ZrVW (P4/nmm)

This crystal was built from TiVW (P4/nmm) by replacing Ti by Zr.

Method
Structure relaxed by PBEsol in our DFT code. Relaxed separately: the hybrid HSE06 (our DFT code).

Computing times, on virtual CPUs of a shared AMD EPYC server
Method | k-points | One run
PBEsol (our DFT code) | 13×13×4 | 40 s on 1 CPU
r2SCAN (our DFT code) | 13×13×4 | 43 s on 1 CPU
HSE06 (our DFT code) | 11×11×3 | 73 s on 4 CPUs
One run is the wall time to compute the 6-atom cell from scratch, at fixed geometry with those k-points, plus any analysis of its bands, orbitals and charges, which differs between methods.

The plasma energy is the unscreened one, from the bands' slopes on the Fermi surface, which was sampled on a fine grid of its own, and not on the k-mesh. It is not the plasmon's energy, which is shifted by transitions between bands. Among metals that have been measured, Drude fits to optical data mostly come within 10% of such values for simple and noble metals. They are up to about 40% lower for transition metals and their compounds, and lower still for strongly correlated ones. The mean over directions is a root mean square. Spin-orbit coupling can matter with W: in tests on metals with 5d elements, it lowered the plasma energy by 5% typically and 17% at most. The resistivity is only the part that phonons cause in a perfect, ordered crystal, by the Boltzmann equation with harmonic phonons and no thermal expansion. In tests, half of 74 compounds measured 1.1 to 2 times r2SCAN's value, or 1.2 to 2.1 times PBEsol's, in part from their defects. A quarter measured more, carbides often several times as much, and a few about a third less than was computed. Spin-orbit coupling is left out, and can matter with W: in tests with Ta, W, Re, Ir and Pt, leaving it out put the resistivity 4 to 36% low. With a mean free path under about 3 nm a real metal's resistivity begins to saturate. That is left out, and may be why PBEsol puts titanium's and vanadium's about 25% high. Vanadium's is 60% high in r2SCAN, which makes its coupling too strong. The mean over directions is the inverse of the mean conductivity, and is near a polycrystal's value. HSE06 tends to make a metal's bands too wide and its moments too large, so a GGA is often nearer to measurement.

Structure
The crystal is tetragonal (P4/nmm). Its primitive cell in POSCAR format:
ZrVW
1.0
3.1424 0 0
0 3.1424 0
0 0 10.1361
Zr V W
2 2 2
Direct
0.5 0 0.1089
0 0.5 0.8911
0.5 0 0.4233
0 0.5 0.5767
0.5 0 0.7106
0 0.5 0.2894

Stability
At 0 K, PBEsol finds no imaginary vibration in a supercell of 192 atoms. In PBEsol it is unstable against its elements.

Properties
Property | PBEsol | HSE06
Formation energy (eV/atom) | 0.088 | 0.131
Volume per atom (Å³) | 16.68 | 17.12
Resistivity from phonons at 300 K (mean over directions), in μΩ cm | 44.1 | n/a
Drude plasma energy (mean over directions), in eV | 4.94 | n/a

It has no band gap in PBEsol, and the states at the Fermi level are mainly V d, Zr d and W d. It has none in HSE06 either. VdW-DF2 in the program VASP disagrees on the volume per atom, giving 18.36 Å³.